Relaxed structures: AgSnSb

In AgSnSb, a fraction x of the Ag atoms was replaced by Au. Every composition used one cell of 12 atoms with 4 of these sites, and the atoms and the lattice relaxed.

AgSnSb (F-43m), relaxed in PBEsol (our DFT code):
{"group": "F-43m", "cell": {"a": 6.735}, "sites": [["Ag", "4a", 0, 0, 0], ["Sb", "4c", 0.25, 0.25, 0.25], ["Sn", "4d", 0.25, 0.25, 0.75]]}

AgSnSb (F-43m), relaxed in AM05 (VASP):
{"group": "F-43m", "cell": {"a": 6.734}, "sites": [["Ag", "4a", 0, 0, 0], ["Sb", "4c", 0.25, 0.25, 0.25], ["Sn", "4d", 0.25, 0.25, 0.75]]}

AgSnSb (F-43m), relaxed in HISS (our DFT code):
{"group": "F-43m", "cell": {"a": 6.806}, "sites": [["Ag", "4a", 0, 0, 0], ["Sb", "4c", 0.25, 0.25, 0.25], ["Sn", "4d", 0.25, 0.25, 0.75]]}

AgSnSb (F-43m), relaxed in optB88-vdW (SIESTA):
{"group": "F-43m", "cell": {"a": 6.9}, "sites": [["Ag", "4a", 0, 0, 0], ["Sb", "4c", 0.25, 0.25, 0.25], ["Sn", "4d", 0.25, 0.25, 0.75]]}

Ag3AuSn4Sb4 (P-43m), relaxed in AM05 (VASP):
{"group": "P-43m", "cell": {"a": 6.735}, "sites": [["Ag", "3c", 0, 0.5, 0.5], ["Au", "1a", 0, 0, 0], ["Sb", "4e", 0.2487, 0.2487, 0.2487], ["Sn", "4e", 0.2475, 0.2475, 0.7525]]}

Ag3AuSn4Sb4 (P-43m), relaxed in r2SCAN (our DFT code):
{"group": "P-43m", "cell": {"a": 6.815}, "sites": [["Ag", "3c", 0, 0.5, 0.5], ["Au", "1a", 0, 0, 0], ["Sb", "4e", 0.2469, 0.2469, 0.2469], ["Sn", "4e", 0.2445, 0.2445, 0.7555]]}

Ag3AuSn4Sb4 (P-43m), relaxed in HSE06 (our DFT code):
{"group": "P-43m", "cell": {"a": 6.82}, "sites": [["Ag", "3c", 0, 0.5, 0.5], ["Au", "1a", 0, 0, 0], ["Sb", "4e", 0.2462, 0.2462, 0.2462], ["Sn", "4e", 0.2435, 0.2435, 0.7565]]}

Ag3AuSn4Sb4 (P-43m), relaxed in HISS (our DFT code):
{"group": "P-43m", "cell": {"a": 6.817}, "sites": [["Ag", "3c", 0, 0.5, 0.5], ["Au", "1a", 0, 0, 0], ["Sb", "4e", 0.2442, 0.2442, 0.2442], ["Sn", "4e", 0.2413, 0.2413, 0.7587]]}

Ag3AuSn4Sb4 (P-43m), relaxed in optB88-vdW (SIESTA):
{"group": "P-43m", "cell": {"a": 6.903}, "sites": [["Ag", "3c", 0, 0.5, 0.5], ["Au", "1a", 0, 0, 0], ["Sb", "4e", 0.2488, 0.2488, 0.2488], ["Sn", "4e", 0.247, 0.247, 0.753]]}

AgAuSn2Sb2 (P-4m2), relaxed in PBEsol (our DFT code):
{"group": "P-4m2", "cell": {"a": 4.761, "c": 6.743}, "sites": [["Ag", "1c", 0.5, 0.5, 0.5], ["Au", "1a", 0, 0, 0], ["Sb", "2g", 0, 0.5, 0.7528], ["Sn", "2g", 0, 0.5, 0.2465]]}

AgAuSn2Sb2 (P-4m2), relaxed in AM05 (VASP):
{"group": "P-4m2", "cell": {"a": 4.758, "c": 6.742}, "sites": [["Ag", "1c", 0.5, 0.5, 0.5], ["Au", "1a", 0, 0, 0], ["Sb", "2g", 0, 0.5, 0.7531], ["Sn", "2g", 0, 0.5, 0.2461]]}

AgAuSn2Sb2 (P-4m2), relaxed in r2SCAN (our DFT code):
{"group": "P-4m2", "cell": {"a": 4.796, "c": 6.863}, "sites": [["Ag", "1c", 0.5, 0.5, 0.5], ["Au", "1a", 0, 0, 0], ["Sb", "2g", 0, 0.5, 0.7558], ["Sn", "2g", 0, 0.5, 0.2423]]}

AgAuSn2Sb2 (P-4m2), relaxed in HSE06 (our DFT code):
{"group": "P-4m2", "cell": {"a": 4.795, "c": 6.868}, "sites": [["Ag", "1c", 0.5, 0.5, 0.5], ["Au", "1a", 0, 0, 0], ["Sb", "2g", 0, 0.5, 0.7566], ["Sn", "2g", 0, 0.5, 0.2413]]}

AgAuSn2Sb2 (P-4m2), relaxed in HISS (our DFT code):
{"group": "P-4m2", "cell": {"a": 4.78, "c": 6.879}, "sites": [["Ag", "1c", 0.5, 0.5, 0.5], ["Au", "1a", 0, 0, 0], ["Sb", "2g", 0, 0.5, 0.7581], ["Sn", "2g", 0, 0.5, 0.2389]]}

AgAuSn2Sb2 (P-4m2), relaxed in optB88-vdW (SIESTA):
{"group": "P-4m2", "cell": {"a": 4.875, "c": 6.913}, "sites": [["Ag", "1c", 0.5, 0.5, 0.5], ["Au", "1a", 0, 0, 0], ["Sb", "2g", 0, 0.5, 0.7524], ["Sn", "2g", 0, 0.5, 0.2454]]}

AgAu3Sn4Sb4 (P-43m), relaxed in AM05 (VASP):
{"group": "P-43m", "cell": {"a": 6.73}, "sites": [["Ag", "1b", 0.5, 0.5, 0.5], ["Au", "3d", 0, 0, 0.5], ["Sb", "4e", 0.2485, 0.2485, 0.7515], ["Sn", "4e", 0.2486, 0.2486, 0.2486]]}

AgAu3Sn4Sb4 (P-43m), relaxed in r2SCAN (our DFT code):
{"group": "P-43m", "cell": {"a": 6.801}, "sites": [["Ag", "1b", 0.5, 0.5, 0.5], ["Au", "3d", 0, 0, 0.5], ["Sb", "4e", 0.2476, 0.2476, 0.7524], ["Sn", "4e", 0.2473, 0.2473, 0.2473]]}

AgAu3Sn4Sb4 (P-43m), relaxed in HSE06 (our DFT code):
{"group": "P-43m", "cell": {"a": 6.798}, "sites": [["Ag", "1b", 0.5, 0.5, 0.5], ["Au", "3d", 0, 0, 0.5], ["Sb", "4e", 0.2474, 0.2474, 0.7526], ["Sn", "4e", 0.2472, 0.2472, 0.2472]]}

AgAu3Sn4Sb4 (P-43m), relaxed in HISS (our DFT code):
{"group": "P-43m", "cell": {"a": 6.785}, "sites": [["Ag", "1b", 0.5, 0.5, 0.5], ["Au", "3d", 0, 0, 0.5], ["Sb", "4e", 0.2469, 0.2469, 0.7531], ["Sn", "4e", 0.2463, 0.2463, 0.2463]]}

AgAu3Sn4Sb4 (P-43m), relaxed in optB88-vdW (SIESTA):
{"group": "P-43m", "cell": {"a": 6.898}, "sites": [["Ag", "1b", 0.5, 0.5, 0.5], ["Au", "3d", 0, 0, 0.5], ["Sb", "4e", 0.2488, 0.2488, 0.7512], ["Sn", "4e", 0.2485, 0.2485, 0.2485]]}

AuSnSb (F-43m), relaxed in PBEsol (our DFT code):
{"group": "F-43m", "cell": {"a": 6.733}, "sites": [["Au", "4a", 0, 0, 0], ["Sb", "4c", 0.25, 0.25, 0.25], ["Sn", "4d", 0.25, 0.25, 0.75]]}

AuSnSb (F-43m), relaxed in AM05 (VASP):
{"group": "F-43m", "cell": {"a": 6.728}, "sites": [["Au", "4a", 0, 0, 0], ["Sb", "4c", 0.25, 0.25, 0.25], ["Sn", "4d", 0.25, 0.25, 0.75]]}

AuSnSb (F-43m), relaxed in HISS (our DFT code):
{"group": "F-43m", "cell": {"a": 6.773}, "sites": [["Au", "4a", 0, 0, 0], ["Sb", "4c", 0.25, 0.25, 0.25], ["Sn", "4d", 0.25, 0.25, 0.75]]}

AuSnSb (F-43m), relaxed in optB88-vdW (SIESTA):
{"group": "F-43m", "cell": {"a": 6.896}, "sites": [["Au", "4a", 0, 0, 0], ["Sb", "4c", 0.25, 0.25, 0.25], ["Sn", "4d", 0.25, 0.25, 0.75]]}
